Relaxed structures: ThO2

The crystal structure of ThO2 was changed from fluorite to Pnma, anatase or rutile. The composition was held, and the atoms and the lattice relaxed within each structure's symmetry.

ThO2 (Fm-3m), relaxed in LDA (VASP):
{"group": "Fm-3m", "cell": {"a": 5.532}, "sites": [["O", "8c", 0.25, 0.25, 0.25], ["Th", "4a", 0, 0, 0]]}

ThO2 (Pnma), relaxed in r2SCAN (our DFT code):
{"group": "Pnma", "cell": {"a": 6.156, "b": 3.765, "c": 7.109}, "sites": [["O", "4c", 0.0177, 0.25, 0.1581], ["O", "4c", 0.1381, 0.25, 0.5754], ["Th", "4c", 0.2486, 0.25, 0.9]]}

ThO2 (Pnma), relaxed in PBEsol (our DFT code):
{"group": "Pnma", "cell": {"a": 6.104, "b": 3.731, "c": 7.062}, "sites": [["O", "4c", 0.0172, 0.25, 0.1587], ["O", "4c", 0.138, 0.25, 0.575], ["Th", "4c", 0.2485, 0.25, 0.8989]]}

ThO2 (Pnma), relaxed in LDA (VASP):
{"group": "Pnma", "cell": {"a": 6.077, "b": 3.703, "c": 7.025}, "sites": [["O", "4c", 0.0197, 0.25, 0.1608], ["O", "4c", 0.1384, 0.25, 0.5737], ["Th", "4c", 0.2494, 0.25, 0.8963]]}

ThO2 (I41/amd), relaxed in r2SCAN (our DFT code):
{"group": "I4_1/amd", "origin": 2, "cell": {"a": 4.401, "c": 12.263}, "sites": [["O", "8e", 0, 0.25, 0.0696], ["Th", "4a", 0, 0.25, 0.875]]}

ThO2 (I41/amd), relaxed in PBEsol (our DFT code):
{"group": "I4_1/amd", "origin": 2, "cell": {"a": 4.376, "c": 12.161}, "sites": [["O", "8e", 0, 0.25, 0.0695], ["Th", "4a", 0, 0.25, 0.875]]}

ThO2 (I41/amd), relaxed in LDA (VASP):
{"group": "I4_1/amd", "origin": 2, "cell": {"a": 4.354, "c": 12.136}, "sites": [["O", "8e", 0, 0.25, 0.0692], ["Th", "4a", 0, 0.25, 0.875]]}

ThO2 (P42/mnm), relaxed in r2SCAN (our DFT code):
{"group": "P4_2/mnm", "cell": {"a": 5.262, "c": 3.749}, "sites": [["O", "4f", 0.1877, 0.8123, 0.5], ["Th", "2a", 0, 0, 0]]}

ThO2 (P42/mnm), relaxed in PBEsol (our DFT code):
{"group": "P4_2/mnm", "cell": {"a": 5.225, "c": 3.725}, "sites": [["O", "4f", 0.1871, 0.8129, 0.5], ["Th", "2a", 0, 0, 0]]}

ThO2 (P42/mnm), relaxed in LDA (VASP):
{"group": "P4_2/mnm", "cell": {"a": 5.19, "c": 3.72}, "sites": [["O", "4f", 0.1868, 0.8132, 0.5], ["Th", "2a", 0, 0, 0]]}
